Relaxed structures: HfZrPt2Pd4

In HfZrPt2Pd4, every Hf atom was replaced by Ti or Nb. Each began in the structure of HfZrPt2Pd4, and the atoms and the lattice relaxed within its symmetry.

HfZrPt2Pd4 (P4/mmm), relaxed in rev-vdW-DF2 (VASP):
{"group": "P4/mmm", "cell": {"a": 5.628, "c": 4.034}, "sites": [["Hf", "1c", 0.5, 0.5, 0], ["Pd", "4k", 0.2508, 0.2508, 0.5], ["Pt", "2f", 0, 0.5, 0], ["Zr", "1a", 0, 0, 0]]}

ZrTiPt2Pd4 (P4/mmm), relaxed in rev-vdW-DF2 (VASP):
{"group": "P4/mmm", "cell": {"a": 5.571, "c": 3.995}, "sites": [["Pd", "4k", 0.2542, 0.2542, 0.5], ["Pt", "2f", 0, 0.5, 0], ["Ti", "1c", 0.5, 0.5, 0], ["Zr", "1a", 0, 0, 0]]}

ZrNbPt2Pd4 (P4/mmm), relaxed in PBEsol (GPAW):
{"group": "P4/mmm", "cell": {"a": 5.554, "c": 4.007}, "sites": [["Nb", "1c", 0.5, 0.5, 0], ["Pd", "4k", 0.2534, 0.2534, 0.5], ["Pt", "2f", 0, 0.5, 0], ["Zr", "1a", 0, 0, 0]]}

ZrNbPt2Pd4 (P4/mmm), relaxed in rev-vdW-DF2 (VASP):
{"group": "P4/mmm", "cell": {"a": 5.587, "c": 4.045}, "sites": [["Nb", "1c", 0.5, 0.5, 0], ["Pd", "4k", 0.2533, 0.2533, 0.5], ["Pt", "2f", 0, 0.5, 0], ["Zr", "1a", 0, 0, 0]]}
